Relaxed structures: Zn2SeTe

A uniaxial stress strained Zn2SeTe along [0001]. Positive strain is tensile. Indices refer to the conventional cell of the ordered crystal (R3m). On the cubic axes of the simpler crystal in which Se and Te aren't told apart, [0001] is of the type <111>. The atoms and the rest of the lattice relaxed, so that the only stress is the imposed one.

Zn2SeTe (R3m), relaxed in RPBE (SIESTA):
{"group": "R3m", "cell": {"a": 4.336, "c": 21.218}, "sites": [["Se", "3a", 0, 0, 0.3754], ["Te", "3a", 0, 0, 0.8745], ["Zn", "3a", 0, 0, 0.2553], ["Zn", "3a", 0, 0, 0.7449]]}

Zn2SeTe (R3m), -2% uniaxial strain along [0001], relaxed in PBEsol (VASP):
{"group": "R3m", "cell": {"a": 4.166, "c": 19.883}, "sites": [["Se", "3a", 0, 0, 0.3763], ["Te", "3a", 0, 0, 0.875], ["Zn", "3a", 0, 0, 0.2546], ["Zn", "3a", 0, 0, 0.744]]}

Zn2SeTe (R3m), -2% uniaxial strain along [0001], relaxed in RPBE (SIESTA):
{"group": "R3m", "cell": {"a": 4.355, "c": 20.795}, "sites": [["Se", "3a", 0, 0, 0.6239], ["Te", "3a", 0, 0, 0.1249], ["Zn", "3a", 0, 0, 0.256], ["Zn", "3a", 0, 0, 0.7452]]}

Zn2SeTe (R3m), -1% uniaxial strain along [0001], relaxed in PBEsol (VASP):
{"group": "R3m", "cell": {"a": 4.155, "c": 20.086}, "sites": [["Se", "3a", 0, 0, 0.6241], ["Te", "3a", 0, 0, 0.1254], ["Zn", "3a", 0, 0, 0.2555], ["Zn", "3a", 0, 0, 0.745]]}

Zn2SeTe (R3m), -1% uniaxial strain along [0001], relaxed in RPBE (SIESTA):
{"group": "R3m", "cell": {"a": 4.344, "c": 21.007}, "sites": [["Se", "3a", 0, 0, 0.6242], ["Te", "3a", 0, 0, 0.1253], ["Zn", "3a", 0, 0, 0.2557], ["Zn", "3a", 0, 0, 0.7448]]}

Zn2SeTe (R3m), +1% uniaxial strain along [0001], relaxed in PBEsol (VASP):
{"group": "R3m", "cell": {"a": 4.134, "c": 20.491}, "sites": [["Se", "3a", 0, 0, 0.6249], ["Te", "3a", 0, 0, 0.126], ["Zn", "3a", 0, 0, 0.2547], ["Zn", "3a", 0, 0, 0.7443]]}

Zn2SeTe (R3m), +1% uniaxial strain along [0001], relaxed in RPBE (SIESTA):
{"group": "R3m", "cell": {"a": 4.327, "c": 21.432}, "sites": [["Se", "3a", 0, 0, 0.3751], ["Te", "3a", 0, 0, 0.8742], ["Zn", "3a", 0, 0, 0.2556], ["Zn", "3a", 0, 0, 0.7451]]}

Zn2SeTe (R3m), +2% uniaxial strain along [0001], relaxed in PBEsol (VASP):
{"group": "R3m", "cell": {"a": 4.125, "c": 20.694}, "sites": [["Se", "3a", 0, 0, 0.3747], ["Te", "3a", 0, 0, 0.8737], ["Zn", "3a", 0, 0, 0.256], ["Zn", "3a", 0, 0, 0.7456]]}

Zn2SeTe (R3m), +2% uniaxial strain along [0001], relaxed in RPBE (SIESTA):
{"group": "R3m", "cell": {"a": 4.317, "c": 21.644}, "sites": [["Se", "3a", 0, 0, 0.6252], ["Te", "3a", 0, 0, 0.126], ["Zn", "3a", 0, 0, 0.2546], ["Zn", "3a", 0, 0, 0.7441]]}

Zn2SeTe (R3m), +2% uniaxial strain along [0001], other dimensions held, relaxed in PBEsol (VASP):
{"group": "R3m", "cell": {"a": 4.145, "c": 20.694}, "sites": [["Se", "3a", 0, 0, 0.6252], ["Te", "3a", 0, 0, 0.1261], ["Zn", "3a", 0, 0, 0.2545], ["Zn", "3a", 0, 0, 0.7442]]}

Zn2SeTe (R3m), +2% uniaxial strain along [0001], other dimensions held, relaxed in RPBE (SIESTA):
{"group": "R3m", "cell": {"a": 4.337, "c": 21.644}, "sites": [["Se", "3a", 0, 0, 0.6252], ["Te", "3a", 0, 0, 0.1259], ["Zn", "3a", 0, 0, 0.2547], ["Zn", "3a", 0, 0, 0.7442]]}
